Relaxed structures: Mg3Hf3Zr

One point defect at a time was put into Mg3Hf3Zr: Mg vacancy; Zr interstitial; Hf interstitial. The perfect cell has 28 atoms. Its lattice was held, and the atoms relaxed.

Mg3Hf3Zr (P63/m), relaxed in PBEsol:
{"group": "P6_3/m", "cell": {"a": 8.404, "c": 4.932}, "sites": [["Hf", "6h", 0.1, 0.4784, 0.75], ["Mg", "6h", 0.0475, 0.2386, 0.25], ["Zr", "2c", "1/3", "2/3", 0.25]]}

A neutral Mg vacancy in Mg3Hf3Zr (P63/m), 28-atom cell, relaxed in r2SCAN:
27
Lattice="8.4886 0 0 -4.2443 7.3514 0 0 0 9.9347" pbc="T T T"
Hf 4.876 0.733 1.242
Hf 2.488 2.761 1.242
Hf 5.419 3.803 1.242
Zr 0.009 4.844 1.242
Mg 3.053 5.91 1.242
Mg -2.422 6.955 1.242
Mg 6.678 0.366 3.716
Mg 1.187 1.419 3.706
Zr 4.264 2.465 3.732
Hf -1.182 3.521 3.74
Hf 1.779 4.588 3.711
Mg 4.852 5.614 3.723
Hf -0.63 6.627 3.705
Hf 4.858 0.723 6.209
Mg -0.616 1.748 6.209
Hf 2.434 2.771 6.209
Hf 5.425 3.864 6.209
Zr 0.003 4.916 6.209
Mg 3.036 5.934 6.209
Mg -2.425 7.004 6.209
Mg 6.678 0.366 8.703
Mg 1.187 1.419 8.712
Zr 4.264 2.465 8.686
Hf -1.182 3.521 8.678
Hf 1.779 4.588 8.707
Mg 4.852 5.614 8.695
Hf -0.63 6.627 8.714

A neutral Mg vacancy in Mg3Hf3Zr (P63/m), 28-atom cell, relaxed in PBEsol:
27
Lattice="8.4042 0 0 -4.2021 7.2782 0 0 0 9.8647" pbc="T T T"
Hf 4.798 0.712 1.233
Hf 2.473 2.746 1.233
Hf 5.377 3.742 1.233
Zr 0.009 4.788 1.233
Mg 3.02 5.864 1.233
Mg -2.404 6.887 1.233
Mg 6.613 0.375 3.672
Mg 1.179 1.41 3.668
Zr 4.223 2.44 3.705
Hf -1.171 3.495 3.712
Hf 1.753 4.537 3.688
Mg 4.804 5.546 3.696
Hf -0.614 6.553 3.68
Hf 4.793 0.723 6.165
Mg -0.608 1.735 6.165
Hf 2.418 2.758 6.165
Hf 5.38 3.808 6.165
Zr 0.002 4.862 6.165
Mg 2.998 5.883 6.165
Mg -2.399 6.937 6.165
Zr 4.223 2.44 8.626
Hf -1.171 3.495 8.619
Hf 1.753 4.537 8.643
Mg 4.804 5.546 8.634
Mg 6.613 0.375 8.658
Mg 1.179 1.41 8.663
Hf -0.614 6.553 8.651

A neutral Zr interstitial in Mg3Hf3Zr (P63/m), 28-atom cell, relaxed in r2SCAN:
29
Lattice="8.4886 0 0 -4.2443 7.3514 0 0 0 9.9347" pbc="T T T"
Mg 0.078 0.187 0.07
Hf 4.88 0.64 1.215
Hf 2.275 2.619 1.186
Hf 5.354 3.902 1.237
Zr -0.002 4.786 1.276
Zr 2.792 5.608 1.375
Mg -2.183 6.824 1.541
Mg -0.932 1.94 1.605
Zr 4.217 2.417 3.688
Mg 6.623 0.274 3.798
Mg 1.149 1.323 3.773
Hf 1.745 4.471 3.829
Mg 4.785 5.56 3.781
Hf -1.244 3.551 3.924
Hf -0.568 6.568 3.882
Hf 2.491 2.791 6.109
Hf 4.783 0.721 6.198
Hf 5.392 3.784 6.207
Mg 3.014 5.945 6.228
Mg -2.473 6.938 6.231
Mg -0.657 1.676 6.256
Zr -0.023 4.857 6.324
Mg 1.396 1.601 8.38
Mg 6.369 0.25 8.569
Mg 4.874 5.379 8.584
Zr 4.217 2.438 8.745
Hf 1.812 4.544 8.707
Hf -1.218 3.363 8.813
Hf -0.74 6.559 8.798

A neutral Zr interstitial in Mg3Hf3Zr (P63/m), 28-atom cell, relaxed in PBEsol:
29
Lattice="8.4042 0 0 -4.2021 7.2782 0 0 0 9.8647" pbc="T T T"
Mg 0.088 0.2 0.107
Hf 4.815 0.634 1.203
Hf 2.267 2.588 1.171
Hf 5.274 3.845 1.217
Zr -0.003 4.737 1.278
Zr 2.748 5.549 1.358
Mg -2.152 6.731 1.544
Mg -0.937 1.937 1.609
Mg 1.149 1.315 3.741
Zr 4.183 2.388 3.659
Mg 4.726 5.499 3.75
Mg 6.56 0.274 3.768
Hf 1.725 4.416 3.798
Hf -1.233 3.546 3.897
Hf -0.54 6.51 3.86
Hf 2.477 2.772 6.064
Hf 4.725 0.714 6.157
Mg -0.651 1.671 6.203
Hf 5.347 3.74 6.162
Mg 2.972 5.882 6.183
Mg -2.443 6.859 6.176
Zr -0.026 4.807 6.287
Mg 1.384 1.565 8.306
Mg 6.32 0.253 8.51
Mg 4.815 5.338 8.519
Hf 1.78 4.487 8.648
Zr 4.179 2.412 8.668
Hf -0.716 6.488 8.738
Hf -1.204 3.35 8.757

A neutral Hf interstitial in Mg3Hf3Zr (P63/m), 28-atom cell, relaxed in r2SCAN:
29
Lattice="8.4886 0 0 -4.2443 7.3514 0 0 0 9.9347" pbc="T T T"
Mg -1.026 1.898 0.887
Mg -2.298 6.804 0.948
Zr 2.695 5.574 1.105
Hf 5.272 3.879 1.241
Hf -0.114 4.756 1.196
Hf 4.778 0.584 1.263
Hf 2.148 2.603 1.289
Mg -0.036 0.144 2.445
Hf -1.308 3.329 3.6
Hf -0.844 6.503 3.608
Zr 4.112 2.404 3.658
Hf 1.691 4.517 3.696
Mg 4.771 5.328 3.839
Mg 6.249 0.219 3.855
Mg 1.309 1.566 4.034
Zr -0.128 4.823 6.099
Hf 4.67 0.685 6.227
Mg -0.757 1.638 6.158
Hf 5.291 3.737 6.216
Mg 2.911 5.907 6.186
Mg -2.577 6.899 6.185
Hf 2.386 2.761 6.31
Hf -1.34 3.51 8.505
Mg 6.52 0.243 8.617
Mg 1.047 1.287 8.641
Hf 1.636 4.443 8.595
Mg 4.684 5.523 8.632
Hf -0.676 6.523 8.551
Zr 4.109 2.382 8.741

A neutral Hf interstitial in Mg3Hf3Zr (P63/m), 28-atom cell, relaxed in PBEsol:
29
Lattice="8.4042 0 0 -4.2021 7.2782 0 0 0 9.8647" pbc="T T T"
Mg -1.025 1.89 0.864
Mg -2.271 6.713 0.927
Zr 2.657 5.519 1.104
Hf 5.194 3.817 1.241
Hf -0.114 4.708 1.179
Hf 4.714 0.581 1.258
Hf 2.146 2.572 1.287
Mg -0.024 0.16 2.403
Zr 4.076 2.379 3.649
Hf -1.298 3.313 3.568
Hf -0.823 6.437 3.581
Hf 1.663 4.461 3.667
Mg 6.197 0.221 3.827
Mg 4.714 5.285 3.814
Mg 1.298 1.539 4.024
Zr -0.13 4.772 6.048
Mg -0.75 1.632 6.121
Mg 2.87 5.846 6.143
Mg -2.547 6.822 6.15
Hf 4.612 0.678 6.181
Hf 5.247 3.694 6.173
Hf 2.375 2.743 6.269
Hf -1.328 3.5 8.443
Hf 1.618 4.389 8.538
Hf -0.65 6.463 8.484
Mg 6.456 0.241 8.559
Mg 1.048 1.279 8.582
Mg 4.627 5.461 8.575
Zr 4.076 2.353 8.679
